Relaxed structures: Hf4ZrC2N3

One point defect at a time was put into Hf4ZrC2N3: N vacancy (site 3 of 3); C-on-N antisite (site 3 of 3); Zr vacancy. The perfect cell has 50 atoms. Its lattice was held, and the atoms relaxed.

A neutral N vacancy (site 3 of 3) in Hf4ZrC2N3 (I4mm), 50-atom cell, relaxed in r2SCAN:
{"group": "I4", "cell": {"a": 7.252, "c": 22.964}, "sites": [["C", "2a", 0, 0, 0.3011], ["C", "2a", 0, 0, 0.6978], ["C", "8c", 0.0993, 0.7007, 0.1971], ["C", "8c", 0.1002, 0.7003, 0.8022], ["Hf", "2a", 0, 0, 0.0025], ["Hf", "2a", 0, 0, 0.2028], ["Hf", "2a", 0, 0, 0.3986], ["Hf", "2a", 0, 0, 0.6012], ["Hf", "8c", 0.0996, 0.7012, 0.8994], ["Hf", "8c", 0.1012, 0.6992, 0.6997], ["Hf", "8c", 0.1047, 0.693, 0.1001], ["Hf", "8c", 0.1051, 0.6964, 0.501], ["N", "2a", 0, 0, 0.4995], ["N", "2a", 0, 0, 0.9031], ["N", "8c", 0.0961, 0.7014, 0.5984], ["N", "8c", 0.1005, 0.7012, 0.4034], ["N", "8c", 0.1016, 0.6953, 0.9989], ["Zr", "2a", 0, 0, 0.7985], ["Zr", "8c", 0.1011, 0.6991, 0.2991]]}

A neutral N vacancy (site 3 of 3) in Hf4ZrC2N3 (I4mm), 50-atom cell, relaxed in PBEsol:
{"group": "I4", "cell": {"a": 7.205, "c": 22.82}, "sites": [["C", "2a", 0, 0, 0.3006], ["C", "2a", 0, 0, 0.6982], ["C", "8c", 0.0993, 0.7008, 0.1975], ["C", "8c", 0.1002, 0.7003, 0.8019], ["Hf", "2a", 0, 0, 0.0006], ["Hf", "2a", 0, 0, 0.2027], ["Hf", "2a", 0, 0, 0.3989], ["Hf", "2a", 0, 0, 0.6008], ["Hf", "8c", 0.1003, 0.7004, 0.8998], ["Hf", "8c", 0.1012, 0.6994, 0.6997], ["Hf", "8c", 0.1035, 0.6973, 0.5006], ["Hf", "8c", 0.1059, 0.6914, 0.1], ["N", "2a", 0, 0, 0.4995], ["N", "2a", 0, 0, 0.9025], ["N", "8c", 0.0976, 0.7003, 0.5987], ["N", "8c", 0.1004, 0.701, 0.4027], ["N", "8c", 0.1007, 0.6977, 0.9994], ["Zr", "2a", 0, 0, 0.7992], ["Zr", "8c", 0.101, 0.6992, 0.2996]]}

A neutral C-on-N antisite (site 3 of 3) in Hf4ZrC2N3 (I4mm), 50-atom cell, relaxed in r2SCAN:
{"group": "I4", "cell": {"a": 7.252, "c": 22.964}, "sites": [["C", "2a", 0, 0, 0.0982], ["C", "2a", 0, 0, 0.3022], ["C", "2a", 0, 0, 0.6975], ["C", "8c", 0.1001, 0.7, 0.8016], ["C", "8c", 0.1005, 0.6988, 0.1979], ["Hf", "2a", 0, 0, 0.0009], ["Hf", "2a", 0, 0, 0.2], ["Hf", "2a", 0, 0, 0.3991], ["Hf", "2a", 0, 0, 0.6013], ["Hf", "8c", 0.097, 0.7029, 0.1011], ["Hf", "8c", 0.0995, 0.7003, 0.8988], ["Hf", "8c", 0.1002, 0.6999, 0.7003], ["Hf", "8c", 0.1003, 0.7, 0.5001], ["N", "2a", 0, 0, 0.5001], ["N", "2a", 0, 0, 0.9026], ["N", "8c", 0.0998, 0.7023, 0.5976], ["N", "8c", 0.1003, 0.6998, 0.4031], ["N", "8c", 0.1007, 0.6981, 0.9997], ["Zr", "2a", 0, 0, 0.7993], ["Zr", "8c", 0.0998, 0.7001, 0.2994]]}

A neutral C-on-N antisite (site 3 of 3) in Hf4ZrC2N3 (I4mm), 50-atom cell, relaxed in PBEsol:
{"group": "I4", "cell": {"a": 7.205, "c": 22.82}, "sites": [["C", "2a", 0, 0, 0.0984], ["C", "2a", 0, 0, 0.3019], ["C", "2a", 0, 0, 0.6978], ["C", "8c", 0.1001, 0.7, 0.8014], ["C", "8c", 0.1004, 0.699, 0.1981], ["Hf", "2a", 0, 0, 0.0007], ["Hf", "2a", 0, 0, 0.1999], ["Hf", "2a", 0, 0, 0.3997], ["Hf", "2a", 0, 0, 0.6007], ["Hf", "8c", 0.0974, 0.7021, 0.1006], ["Hf", "8c", 0.0995, 0.7002, 0.8994], ["Hf", "8c", 0.1002, 0.7, 0.7], ["Hf", "8c", 0.1004, 0.7, 0.5001], ["N", "2a", 0, 0, 0.5001], ["N", "2a", 0, 0, 0.9021], ["N", "8c", 0.1, 0.7019, 0.5981], ["N", "8c", 0.1002, 0.6998, 0.4026], ["N", "8c", 0.1007, 0.6985, 0.9998], ["Zr", "2a", 0, 0, 0.7996], ["Zr", "8c", 0.0999, 0.7001, 0.2997]]}

A neutral Zr vacancy in Hf4ZrC2N3 (I4mm), 50-atom cell, relaxed in r2SCAN:
{"group": "I4", "cell": {"a": 7.252, "c": 22.964}, "sites": [["C", "2a", 0, 0, 0.3016], ["C", "2a", 0, 0, 0.6937], ["C", "8c", 0.1013, 0.6992, 0.1984], ["C", "8c", 0.1023, 0.6932, 0.8023], ["Hf", "2a", 0, 0, 0.0017], ["Hf", "2a", 0, 0, 0.201], ["Hf", "2a", 0, 0, 0.3974], ["Hf", "2a", 0, 0, 0.6002], ["Hf", "8c", 0.0963, 0.7053, 0.8955], ["Hf", "8c", 0.0971, 0.7043, 0.7021], ["Hf", "8c", 0.1011, 0.6988, 0.1023], ["Hf", "8c", 0.1012, 0.6988, 0.4993], ["N", "2a", 0, 0, 0.0988], ["N", "2a", 0, 0, 0.499], ["N", "2a", 0, 0, 0.9082], ["N", "8c", 0.0999, 0.7001, 0.0004], ["N", "8c", 0.1002, 0.6995, 0.597], ["N", "8c", 0.101, 0.7001, 0.4029], ["Zr", "8c", 0.1083, 0.6987, 0.2995]]}

A neutral Zr vacancy in Hf4ZrC2N3 (I4mm), 50-atom cell, relaxed in PBEsol:
{"group": "I4", "cell": {"a": 7.205, "c": 22.82}, "sites": [["C", "2a", 0, 0, 0.3013], ["C", "2a", 0, 0, 0.6944], ["C", "8c", 0.1011, 0.6993, 0.1986], ["C", "8c", 0.102, 0.6943, 0.802], ["Hf", "2a", 0, 0, 0.0018], ["Hf", "2a", 0, 0, 0.2006], ["Hf", "2a", 0, 0, 0.398], ["Hf", "2a", 0, 0, 0.5999], ["Hf", "8c", 0.0965, 0.7051, 0.8964], ["Hf", "8c", 0.0974, 0.7039, 0.7017], ["Hf", "8c", 0.101, 0.6989, 0.1018], ["Hf", "8c", 0.1011, 0.6989, 0.4992], ["N", "2a", 0, 0, 0.0992], ["N", "2a", 0, 0, 0.4992], ["N", "2a", 0, 0, 0.9075], ["N", "8c", 0.1, 0.7003, 0.0003], ["N", "8c", 0.1003, 0.6995, 0.5975], ["N", "8c", 0.1007, 0.7, 0.4023], ["Zr", "8c", 0.1075, 0.699, 0.2998]]}
